Relaxed structures: PdSe2

The amount of As in PdSe2 was varied, by putting it in place of one Se atom in cells of 24 and 12 atoms. In each cell the atoms and the lattice relaxed.

As substituting for Se in PdSe2 (Pa-3), 6.25% As, relaxed in LDA (VASP):
{"group": "R3", "cell": {"a": 8.622, "c": 21.14}, "sites": [["As", "3a", 0, 0, 0.3088], ["Pd", "3a", 0, 0, 0.0009], ["Pd", "3a", 0, 0, 0.4998], ["Pd", "9b", 0.0046, 0.5036, 0.9993], ["Pd", "9b", 0.1663, 0.3334, 0.8335], ["Se", "3a", 0, 0, 0.1922], ["Se", "3a", 0, 0, 0.6919], ["Se", "3a", 0, 0, 0.8079], ["Se", "9b", 0.0096, 0.2557, 0.564], ["Se", "9b", 0.0109, 0.2577, 0.0635], ["Se", "9b", 0.0887, 0.6782, 0.1028], ["Se", "9b", 0.0887, 0.6763, 0.603]]}

As substituting for Se in PdSe2 (Pa-3), 12.5% As, relaxed in LDA (VASP):
{"group": "R3", "cell": {"a": 8.603, "c": 10.588}, "sites": [["As", "3a", 0, 0, 0.8832], ["Pd", "3a", 0, 0, 0.4989], ["Pd", "9b", 0.0045, 0.5015, 0.5011], ["Se", "3a", 0, 0, 0.1142], ["Se", "9b", 0.0101, 0.7525, 0.3724], ["Se", "9b", 0.089, 0.411, 0.2945]]}
